Relaxed structures: Mg2Ni

In Mg2Ni, every Ni atom was replaced by Cu or Pd. Each began in the structure of Mg2Ni, and the atoms and the lattice relaxed within its symmetry.

Mg2Ni (Fm-3m), relaxed in rVV10 (Quantum ESPRESSO):
{"group": "Fm-3m", "cell": {"a": 6.14}, "sites": [["Mg", "8c", 0.25, 0.25, 0.25], ["Ni", "4a", 0, 0, 0]]}

Mg2Cu (Fm-3m), relaxed in rVV10 (Quantum ESPRESSO):
{"group": "Fm-3m", "cell": {"a": 6.279}, "sites": [["Cu", "4a", 0, 0, 0], ["Mg", "8c", 0.25, 0.25, 0.25]]}

Mg2Pd (Fm-3m), relaxed in r2SCAN (VASP):
{"group": "Fm-3m", "cell": {"a": 6.262}, "sites": [["Mg", "8c", 0.25, 0.25, 0.25], ["Pd", "4a", 0, 0, 0]]}

Mg2Pd (Fm-3m), relaxed in PBEsol (VASP):
{"group": "Fm-3m", "cell": {"a": 6.249}, "sites": [["Mg", "8c", 0.25, 0.25, 0.25], ["Pd", "4a", 0, 0, 0]]}

Mg2Pd (Fm-3m), relaxed in rVV10 (Quantum ESPRESSO):
{"group": "Fm-3m", "cell": {"a": 6.321}, "sites": [["Mg", "8c", 0.25, 0.25, 0.25], ["Pd", "4a", 0, 0, 0]]}

Mg2Pd (Fm-3m), relaxed in LDA (SIESTA):
{"group": "Fm-3m", "cell": {"a": 6.189}, "sites": [["Mg", "8c", 0.25, 0.25, 0.25], ["Pd", "4a", 0, 0, 0]]}

Mg2Cu (Fm-3m), held on the lattice of Mg2Ni, relaxed in r2SCAN (VASP):
{"group": "Fm-3m", "cell": {"a": 6.085}, "sites": [["Cu", "4a", 0, 0, 0], ["Mg", "8c", 0.25, 0.25, 0.25]]}

Mg2Cu (Fm-3m), held on the lattice of Mg2Ni, relaxed in PBEsol (VASP):
{"group": "Fm-3m", "cell": {"a": 6.076}, "sites": [["Cu", "4a", 0, 0, 0], ["Mg", "8c", 0.25, 0.25, 0.25]]}

Mg2Cu (Fm-3m), held on the lattice of Mg2Ni, relaxed in rVV10 (Quantum ESPRESSO):
{"group": "Fm-3m", "cell": {"a": 6.138}, "sites": [["Cu", "4a", 0, 0, 0], ["Mg", "8c", 0.25, 0.25, 0.25]]}

Mg2Cu (Fm-3m), held on the lattice of Mg2Ni, relaxed in LDA (SIESTA):
{"group": "Fm-3m", "cell": {"a": 5.987}, "sites": [["Cu", "4a", 0, 0, 0], ["Mg", "8c", 0.25, 0.25, 0.25]]}
